Relaxed structures: BiFeO3

Biaxial strain was applied to BiFeO3 in the (11-20) plane. Positive strain is tensile. The atoms and the rest of the lattice relaxed, so that the only stress is the imposed one.

BiFeO3 (R3c), spin-polarized, relaxed in HSE06:
{"group": "R3c", "cell": {"a": 5.577, "c": 13.98}, "sites": [["Bi", "6a", 0, 0, 0.0029], ["Fe", "6a", 0, 0, 0.221], ["O", "18b", 0.1138, 0.3517, 0.284]]}

BiFeO3 (R3c), -2% biaxial strain in the (11-20) plane, spin-polarized, relaxed in HSE06:
{"group": "Cc", "cell": {"a": 9.468, "b": 5.656, "c": 5.551, "beta": 124.65}, "sites": [["Bi", "4a", 0.2517, 0.2489, 0.5021], ["Fe", "4a", 0.0306, 0.2516, 0.8359], ["O", "4a", 0.0161, 0.4539, 0.1409], ["O", "4a", 0.0871, 0.0147, 0.6499], ["O", "4a", 0.2887, 0.3172, 0.1438]]}

BiFeO3 (R3c), -2% biaxial strain in the (11-20) plane, spin-polarized, relaxed in PBEsol:
{"group": "Cc", "cell": {"a": 9.41, "b": 5.643, "c": 5.451, "beta": 125.13}, "sites": [["Bi", "4a", 0.2572, 0.2502, 0.5213], ["Fe", "4a", 0.0288, 0.2513, 0.8303], ["O", "4a", 0.0116, 0.4519, 0.1373], ["O", "4a", 0.089, 0.0184, 0.645], ["O", "4a", 0.2876, 0.3242, 0.1386]]}

BiFeO3 (R3c), -2% biaxial strain in the (11-20) plane, spin-polarized, relaxed in r2SCAN:
{"group": "Cc", "cell": {"a": 9.467, "b": 5.665, "c": 5.521, "beta": 124.86}, "sites": [["Bi", "4a", 0.2545, 0.249, 0.5107], ["Fe", "4a", 0.0299, 0.2514, 0.834], ["O", "4a", 0.0135, 0.4533, 0.1385], ["O", "4a", 0.0881, 0.0162, 0.6478], ["O", "4a", 0.2882, 0.3207, 0.1416]]}

BiFeO3 (R3c), -1% biaxial strain in the (11-20) plane, spin-polarized, relaxed in HSE06:
{"group": "Cc", "cell": {"a": 9.565, "b": 5.615, "c": 5.607, "beta": 124.65}, "sites": [["Bi", "4a", 0.2492, 0.2498, 0.4965], ["Fe", "4a", 0.0298, 0.2508, 0.8366], ["O", "4a", 0.0198, 0.4542, 0.145], ["O", "4a", 0.086, 0.0163, 0.6487], ["O", "4a", 0.2894, 0.3146, 0.1459]]}

BiFeO3 (R3c), -1% biaxial strain in the (11-20) plane, spin-polarized, relaxed in PBEsol:
{"group": "Cc", "cell": {"a": 9.506, "b": 5.593, "c": 5.507, "beta": 125.13}, "sites": [["Bi", "4a", 0.2557, 0.2501, 0.5169], ["Fe", "4a", 0.0282, 0.2507, 0.8315], ["O", "4a", 0.0136, 0.4514, 0.14], ["O", "4a", 0.0885, 0.0209, 0.6437], ["O", "4a", 0.2882, 0.3233, 0.1406]]}

BiFeO3 (R3c), -1% biaxial strain in the (11-20) plane, spin-polarized, relaxed in r2SCAN:
{"group": "Cc", "cell": {"a": 9.564, "b": 5.621, "c": 5.577, "beta": 124.86}, "sites": [["Bi", "4a", 0.2524, 0.2496, 0.5058], ["Fe", "4a", 0.0292, 0.2508, 0.8347], ["O", "4a", 0.0167, 0.4531, 0.1422], ["O", "4a", 0.0871, 0.0182, 0.6465], ["O", "4a", 0.2888, 0.3185, 0.1434]]}

BiFeO3 (R3c), +1% biaxial strain in the (11-20) plane, spin-polarized, relaxed in HSE06:
10
Lattice="4.0518 -2.8933 2.7714 0.0749 -5.7202 -0.0011 4.0519 -2.8944 -2.7727" pbc="T T T"
O 2.741 -4.68 -1.485
O 2.78 -7.541 -1.291
O 6.293 -5.057 -1.148
Bi 8.142 -11.453 0
Fe 6.364 -8.971 0.003
Bi 4.053 -5.699 -0.002
Fe 2.274 -3.217 -0.005
O 4.39 -3.526 0.328
O 2.279 -5.022 1.145
O 4.427 -6.384 2.441

BiFeO3 (R3c), +1% biaxial strain in the (11-20) plane, spin-polarized, relaxed in PBEsol:
{"group": "Cc", "cell": {"a": 9.698, "b": 5.496, "c": 5.618, "beta": 125.13}, "sites": [["Bi", "4a", 0.2473, 0.2497, 0.4919], ["Fe", "4a", 0.4733, 0.2493, 0.1668], ["O", "4a", 0.2103, 0.3211, 0.8554], ["O", "4a", 0.4126, 0.0254, 0.3585], ["O", "4a", 0.4823, 0.4508, 0.8549]]}

BiFeO3 (R3c), +1% biaxial strain in the (11-20) plane, spin-polarized, relaxed in r2SCAN:
10
Lattice="4.0299 -2.8628 2.768 0.0533 -5.6893 -0.0008 4.0299 -2.8636 -2.7689" pbc="T T T"
O 2.729 -4.617 -1.503
O 2.755 -7.462 -1.267
O 6.231 -5.013 -1.129
Bi 8.1 -11.402 -0.002
Fe 6.309 -8.894 0.003
Bi 4.044 -5.694 0
Fe 2.252 -3.187 -0.005
O 4.359 -3.475 0.356
O 2.228 -4.994 1.128
O 4.386 -6.319 2.41

BiFeO3 (R3c), +2% biaxial strain in the (11-20) plane, spin-polarized, relaxed in HSE06:
10
Lattice="4.0919 -2.9223 2.7568 0.0757 -5.7768 -0.0005 4.092 -2.9228 -2.7574" pbc="T T T"
O 2.758 -4.734 -1.477
O 2.796 -7.623 -1.282
O 6.381 -5.106 -1.149
Bi 8.207 -11.547 0.001
Fe 6.418 -9.065 0.007
Bi 4.078 -5.735 -0.002
Fe 2.288 -3.255 -0.008
O 4.442 -3.567 0.307
O 2.327 -5.072 1.148
O 4.479 -6.455 2.448

BiFeO3 (R3c), +2% biaxial strain in the (11-20) plane, spin-polarized, relaxed in PBEsol:
{"group": "Cc", "cell": {"a": 9.794, "b": 5.45, "c": 5.674, "beta": 125.13}, "sites": [["Bi", "4a", 0.2489, 0.2493, 0.4963], ["Fe", "4a", 0.4741, 0.2485, 0.1662], ["O", "4a", 0.2094, 0.32, 0.8532], ["O", "4a", 0.4131, 0.0274, 0.3594], ["O", "4a", 0.4804, 0.4507, 0.8522]]}

BiFeO3 (R3c), +2% biaxial strain in the (11-20) plane, spin-polarized, relaxed in r2SCAN:
{"group": "Cc", "cell": {"a": 9.854, "b": 5.5, "c": 5.746, "beta": 124.86}, "sites": [["Bi", "4a", 0.2467, 0.25, 0.4911], ["Fe", "4a", 0.0267, 0.2484, 0.8361], ["O", "4a", 0.025, 0.4548, 0.1512], ["O", "4a", 0.0846, 0.0223, 0.6442], ["O", "4a", 0.2914, 0.3123, 0.15]]}

BiFeO3 (R3c), +2% biaxial strain in the (11-20) plane, other dimensions held, spin-polarized, relaxed in HSE06:
10
Lattice="4.0919 -2.9225 2.789 0.0757 -5.7768 0 4.0919 -2.9225 -2.789" pbc="T T T"
O 2.751 -4.752 -1.477
O 2.79 -7.641 -1.312
O 6.39 -5.101 -1.172
Bi 8.201 -11.538 -0.001
Fe 6.421 -9.058 0.006
Bi 4.072 -5.726 0.002
Fe 2.292 -3.246 -0.006
O 4.443 -3.571 0.297
O 2.336 -5.067 1.172
O 4.481 -6.458 2.491

BiFeO3 (R3c), +2% biaxial strain in the (11-20) plane, other dimensions held, spin-polarized, relaxed in PBEsol:
{"group": "Cc", "cell": {"a": 9.794, "b": 5.544, "c": 5.674, "beta": 125.13}, "sites": [["Bi", "4a", 0.2499, 0.25, 0.5002], ["Fe", "4a", 0.0264, 0.249, 0.8325], ["O", "4a", 0.0193, 0.452, 0.1481], ["O", "4a", 0.0876, 0.0249, 0.6441], ["O", "4a", 0.291, 0.32, 0.1477]]}

BiFeO3 (R3c), +2% biaxial strain in the (11-20) plane, other dimensions held, spin-polarized, relaxed in r2SCAN:
10
Lattice="4.0698 -2.8916 2.7887 0.0539 -5.7456 0 4.0698 -2.8916 -2.7887" pbc="T T T"
O 2.745 -4.686 -1.5
O 2.773 -7.559 -1.29
O 6.319 -5.061 -1.154
Bi 8.158 -11.483 -0.002
Fe 6.367 -8.979 0.007
Bi 4.062 -5.718 0.003
Fe 2.27 -3.215 -0.007
O 4.413 -3.522 0.337
O 2.277 -5.043 1.153
O 4.439 -6.394 2.452
